Relaxed structures: Hg4ZnTe5

One point defect at a time was put into Hg4ZnTe5: Te vacancy (site 2 of 5); Hg vacancy (site 4 of 4). The perfect cell has 30 atoms. Its lattice was held, and the atoms relaxed.

Hg4ZnTe5 (Cm), relaxed in LDA (SIESTA):
{"group": "Cm", "cell": {"a": 7.733, "b": 4.464, "c": 18.4, "beta": 98.05}, "sites": [["Hg", "2a", 0.001, 0, 0.0028], ["Hg", "2a", 0.0994, 0.5, 0.7983], ["Hg", "2a", 0.1978, 0, 0.5938], ["Hg", "2a", 0.4025, 0, 0.2075], ["Te", "2a", 0.0513, 0, 0.1538], ["Te", "2a", 0.1499, 0.5, 0.9495], ["Te", "2a", 0.2483, 0, 0.7451], ["Te", "2a", 0.3469, 0.5, 0.5411], ["Te", "2a", 0.4533, 0, 0.3594], ["Zn", "2a", 0.2997, 0.5, 0.3988]]}

A neutral Te vacancy (site 2 of 5) in Hg4ZnTe5 (Cm), 30-atom cell, relaxed in PBE (VASP):
29
Lattice="-6.96 -4.0184 -0.0015 6.9607 -4.0196 0.0008 2.3231 1.3412 18.9683" pbc="T T T"
Te -0.05 -5.364 0.984
Te 2.292 -1.384 0.985
Te -2.311 -1.336 0.995
Hg -0.031 -5.379 3.819
Hg -2.34 -1.353 3.827
Hg 2.289 -1.36 3.82
Te -4.67 -2.698 4.868
Te -0.029 -2.697 4.876
Te 4.613 -2.699 4.877
Hg -4.845 -2.8 7.69
Hg 0.089 -2.747 7.693
Hg 4.628 -2.573 7.694
Te 2.366 -4.096 8.73
Te -2.362 -3.944 8.729
Te -0.127 -0.076 8.833
Zn -2.329 -4.871 11.158
Zn 1.58 -3.605 11.159
Zn 0.447 0.256 11.392
Te -0.022 -5.32 12.372
Te 2.344 -1.382 12.373
Hg -1.389 -0.804 13.247
Hg -0.01 -5.35 15.772
Hg 2.324 -1.356 15.773
Te -4.436 -2.563 16.021
Te 4.631 -2.957 16.052
Te -0.243 -2.552 16.051
Hg -4.625 -2.673 18.847
Hg -0.056 -2.671 18.894
Hg 4.622 -2.736 18.895

A neutral Hg vacancy (site 4 of 4) in Hg4ZnTe5 (Cm), 30-atom cell, relaxed in PBE (VASP):
29
Lattice="-6.96 -4.0184 -0.0015 6.9607 -4.0196 0.0008 2.3231 1.3412 18.9683" pbc="T T T"
Hg 2.376 -4.056 0.058
Hg -2.324 -3.953 0.057
Hg -0.061 -0.035 0.057
Te -0.005 -5.361 1.021
Te 2.315 -1.343 1.022
Te -2.324 -1.342 1.154
Hg 0.004 -5.349 4.131
Hg 2.33 -1.342 4.132
Te 4.646 -2.923 4.709
Te -4.432 -2.559 4.71
Te -0.208 -2.553 4.709
Hg -4.672 -2.697 7.518
Hg 0.041 -2.698 7.515
Hg 4.644 -2.635 7.516
Te -2.316 -4.005 8.642
Te 2.334 -4.023 8.643
Te -0.007 -0.004 8.644
Zn -2.313 -4.023 11.329
Zn 2.321 -4.011 11.33
Zn 0.014 0.008 11.331
Te 0.006 -5.354 12.136
Te -2.316 -1.337 12.122
Te 2.327 -1.338 12.137
Hg -0.002 -5.359 15.044
Hg -2.323 -1.341 15.026
Hg 2.319 -1.342 15.045
Te -4.644 -2.681 16.089
Te -0.006 -2.677 16.089
Te 4.639 -2.686 16.09

A neutral Hg vacancy (site 4 of 4) in Hg4ZnTe5 (Cm), 30-atom cell, relaxed in LDA (SIESTA):
29
Lattice="-6.6972 -3.8666 0.0004 6.6969 -3.8661 -0.0002 2.2315 1.2884 18.2189" pbc="T T T"
Hg 2.329 -3.927 0.106
Hg -2.237 -3.752 0.106
Hg -0.101 -0.058 0.104
Te -0.004 -5.157 0.967
Te 2.229 -1.291 0.967
Te -2.234 -1.29 1.322
Hg 0.001 -5.152 3.833
Hg 2.236 -1.289 3.833
Te 4.466 -2.876 4.448
Te -4.205 -2.428 4.446
Te -0.258 -2.426 4.448
Hg -4.441 -2.564 7.181
Hg -0.021 -2.563 7.181
Hg 4.467 -2.603 7.181
Te -2.231 -3.893 8.261
Te 2.21 -3.852 8.261
Te 0.025 0.015 8.265
Zn -2.231 -3.872 10.877
Zn 2.228 -3.862 10.877
Zn 0.01 0.006 10.883
Te 0.001 -5.15 11.695
Te -2.232 -1.289 11.675
Te 2.237 -1.29 11.695
Hg -0.005 -5.152 14.498
Hg -2.241 -1.294 14.482
Hg 2.233 -1.294 14.497
Te -4.476 -2.584 15.509
Te -0.008 -2.568 15.51
Te 4.469 -2.588 15.51
